Relaxed structures: SrTiSn3

In SrTiSn3, one Ti atom in 6 was replaced by V or Nb. All runs used one cell of 30 atoms, in which the atoms and the lattice relaxed.

SrTiSn3 (P63/mmc), relaxed in r2SCAN:
{"group": "P6_3/mmc", "cell": {"a": 6.952, "c": 6.333}, "sites": [["Sn", "6h", 0.1919, 0.3837, 0.75], ["Sr", "2c", "1/3", "2/3", 0.25], ["Ti", "2a", 0, 0, 0]]}

SrTiSn3 (P63/mmc), relaxed in PBEsol:
{"group": "P6_3/mmc", "cell": {"a": 6.914, "c": 6.191}, "sites": [["Sn", "6h", 0.1914, 0.3828, 0.75], ["Sr", "2c", "1/3", "2/3", 0.25], ["Ti", "2a", 0, 0, 0]]}

SrTiSn3 (P63/mmc), relaxed in HISS:
{"group": "P6_3/mmc", "cell": {"a": 6.905, "c": 6.295}, "sites": [["Sn", "6h", 0.1924, 0.3849, 0.25], ["Sr", "2d", "1/3", "2/3", 0.75], ["Ti", "2a", 0, 0, 0]]}

SrTiSn3 (P63/mmc), relaxed in HSE06:
{"group": "P6_3/mmc", "cell": {"a": 6.937, "c": 6.292}, "sites": [["Sn", "6h", 0.1918, 0.3836, 0.75], ["Sr", "2c", "1/3", "2/3", 0.25], ["Ti", "2a", 0, 0, 0]]}

V substituting for Ti in SrTiSn3 (P63/mmc), 1 in 6, relaxed in r2SCAN:
{"group": "R-3", "cell": {"a": 12.022, "c": 18.879}, "sites": [["Sn", "18f", 0.0001, 0.1898, 0.5807], ["Sn", "18f", 0.0011, 0.1926, 0.2504], ["Sn", "18f", 0.0011, 0.808, 0.084], ["Sr", "18f", 0.0001, 0.3351, 0.4154], ["Ti", "3a", 0, 0, 0], ["Ti", "6c", 0, 0, 0.1671], ["Ti", "6c", 0, 0, 0.3354], ["V", "3b", 0, 0, 0.5]]}

V substituting for Ti in SrTiSn3 (P63/mmc), 1 in 6, relaxed in PBEsol:
{"group": "R-3", "cell": {"a": 11.957, "c": 18.466}, "sites": [["Sn", "18f", 0.0002, 0.1895, 0.5805], ["Sn", "18f", 0.0009, 0.1921, 0.2506], ["Sn", "18f", 0.0011, 0.8086, 0.0839], ["Sr", "18f", 0.0003, 0.3352, 0.4155], ["Ti", "3a", 0, 0, 0], ["Ti", "6c", 0, 0, 0.1673], ["Ti", "6c", 0, 0, 0.3353], ["V", "3b", 0, 0, 0.5]]}

V substituting for Ti in SrTiSn3 (P63/mmc), 1 in 6, relaxed in HISS:
{"group": "R-3", "cell": {"a": 11.924, "c": 18.823}, "sites": [["Sn", "18f", 0.0001, 0.8099, 0.4186], ["Sn", "18f", 0.0011, 0.8075, 0.0839], ["Sn", "18f", 0.0012, 0.1927, 0.25], ["Sr", "18f", 0.0002, 0.6651, 0.5845], ["Ti", "3a", 0, 0, 0], ["Ti", "6c", 0, 0, 0.1667], ["Ti", "6c", 0, 0, 0.3356], ["V", "3b", 0, 0, 0.5]]}

V substituting for Ti in SrTiSn3 (P63/mmc), 1 in 6, relaxed in HSE06:
{"group": "R-3", "cell": {"a": 11.988, "c": 18.778}, "sites": [["Sn", "18f", 0, 0.8103, 0.4191], ["Sn", "18f", 0.001, 0.808, 0.0839], ["Sn", "18f", 0.001, 0.1923, 0.2501], ["Sr", "18f", 0, 0.335, 0.4153], ["Ti", "3a", 0, 0, 0], ["Ti", "6c", 0, 0, 0.1669], ["Ti", "6c", 0, 0, 0.3357], ["V", "3b", 0, 0, 0.5]]}

Nb substituting for Ti in SrTiSn3 (P63/mmc), 1 in 6, relaxed in r2SCAN:
{"group": "R-3", "cell": {"a": 12.06, "c": 18.962}, "sites": [["Nb", "3b", 0, 0, 0.5], ["Sn", "18f", 0.0004, 0.8062, 0.4157], ["Sn", "18f", 0.0012, 0.8096, 0.7495], ["Sn", "18f", 0.0015, 0.1925, 0.9166], ["Sr", "18f", 0.0006, 0.6661, 0.2497], ["Ti", "3a", 0, 0, 0], ["Ti", "6c", 0, 0, 0.1667], ["Ti", "6c", 0, 0, 0.3353]]}

Nb substituting for Ti in SrTiSn3 (P63/mmc), 1 in 6, relaxed in PBEsol:
{"group": "R-3", "cell": {"a": 11.994, "c": 18.555}, "sites": [["Nb", "3b", 0, 0, 0.5], ["Sn", "18f", 0.0003, 0.8064, 0.4154], ["Sn", "18f", 0.0013, 0.8102, 0.7495], ["Sn", "18f", 0.0016, 0.1921, 0.9168], ["Sr", "18f", 0.0006, 0.6682, 0.5828], ["Ti", "3a", 0, 0, 0], ["Ti", "6c", 0, 0, 0.1666], ["Ti", "6c", 0, 0, 0.3352]]}

Nb substituting for Ti in SrTiSn3 (P63/mmc), 1 in 6, relaxed in HISS:
{"group": "R-3", "cell": {"a": 11.97, "c": 18.873}, "sites": [["Nb", "3b", 0, 0, 0.5], ["Sn", "18f", 0.0005, 0.8059, 0.4156], ["Sn", "18f", 0.0012, 0.8092, 0.7496], ["Sn", "18f", 0.0016, 0.1928, 0.9167], ["Sr", "18f", 0.0007, 0.6682, 0.5829], ["Ti", "3a", 0, 0, 0], ["Ti", "6c", 0, 0, 0.1668], ["Ti", "6c", 0, 0, 0.3354]]}

Nb substituting for Ti in SrTiSn3 (P63/mmc), 1 in 6, relaxed in HSE06:
{"group": "R-3", "cell": {"a": 12.031, "c": 18.848}, "sites": [["Nb", "3b", 0, 0, 0.5], ["Sn", "18f", 0.0005, 0.8064, 0.4157], ["Sn", "18f", 0.0013, 0.8097, 0.7496], ["Sn", "18f", 0.0017, 0.1924, 0.9167], ["Sr", "18f", 0.0007, 0.6681, 0.583], ["Ti", "3a", 0, 0, 0], ["Ti", "6c", 0, 0, 0.1667], ["Ti", "6c", 0, 0, 0.3354]]}
